Relaxed structures: Mg3Sb2

In Mg3Sb2, a fraction x of the Sb atoms was replaced by As. Every composition used one cell of 10 atoms with 4 of these sites, and the atoms and the lattice relaxed.

Mg3Sb2 (C2/m), relaxed in PBE (VASP):
{"group": "C2/m", "cell": {"a": 7.95, "b": 4.604, "c": 7.273, "beta": 90.11}, "sites": [["Mg", "2a", 0, 0, 0], ["Mg", "4i", 0.1669, 0.5, 0.368], ["Sb", "4i", 0.1671, 0.5, 0.7746]]}

Mg3Sb2 (C2/m), relaxed in r2SCAN (VASP):
{"group": "C2/m", "cell": {"a": 7.902, "b": 4.572, "c": 7.244, "beta": 90.1}, "sites": [["Mg", "2a", 0, 0, 0], ["Mg", "4i", 0.1668, 0.5, 0.3666], ["Sb", "4i", 0.1671, 0.5, 0.7717]]}

Mg6Sb3As (Cm), relaxed in r2SCAN (VASP):
{"group": "Cm", "cell": {"a": 16.095, "b": 4.526, "c": 7.737, "beta": 117.64}, "sites": [["As", "2a", 0.3784, 0, 0.7056], ["Mg", "2a", 0.0014, 0, 0], ["Mg", "2a", 0.184, 0.5, 0.0185], ["Mg", "2a", 0.1872, 0, 0.5149], ["Mg", "2a", 0.3204, 0, 0.9725], ["Mg", "2a", 0.3225, 0.5, 0.5016], ["Mg", "2a", 0.496, 0, 0.5094], ["Sb", "2a", 0.1115, 0, 0.7785], ["Sb", "2a", 0.1132, 0.5, 0.2849], ["Sb", "2a", 0.3853, 0.5, 0.214]]}

Mg3SbAs (C2/m), unstable to distortion according to a learned potential, relaxed in r2SCAN (VASP):
{"group": "C2/m", "cell": {"a": 15.83, "b": 4.445, "c": 7.619, "beta": 117.65}, "sites": [["As", "4i", 0.1209, 0.5, 0.2942], ["Mg", "2a", 0, 0, 0], ["Mg", "2d", 0, 0.5, 0.5], ["Mg", "4i", 0.1807, 0, 0.4975], ["Mg", "4i", 0.1815, 0.5, 0.0317], ["Sb", "4i", 0.112, 0, 0.7812]]}

Mg3SbAs (C2/m), unstable to distortion according to a learned potential, relaxed in PBE+D3(BJ) (CP2K):
{"group": "C2/m", "cell": {"a": 15.818, "b": 4.435, "c": 7.61, "beta": 117.88}, "sites": [["As", "4i", 0.1165, 0.5, 0.29], ["Mg", "2a", 0, 0, 0], ["Mg", "2d", 0, 0.5, 0.5], ["Mg", "4i", 0.1827, 0.5, 0.0352], ["Mg", "4i", 0.1827, 0, 0.4959], ["Sb", "4i", 0.111, 0, 0.7784]]}

Mg3As2 (C2/m), relaxed in PBE (VASP):
{"group": "C2/m", "cell": {"a": 7.43, "b": 4.3, "c": 6.763, "beta": 90.1}, "sites": [["As", "4i", 0.1671, 0.5, 0.7695], ["Mg", "2a", 0, 0, 0], ["Mg", "4i", 0.1668, 0.5, 0.3586]]}

Mg3As2 (C2/m), relaxed in r2SCAN (VASP):
{"group": "C2/m", "cell": {"a": 7.365, "b": 4.259, "c": 6.727, "beta": 90.06}, "sites": [["As", "4i", 0.167, 0.5, 0.7672], ["Mg", "2a", 0, 0, 0], ["Mg", "4i", 0.1667, 0.5, 0.358]]}
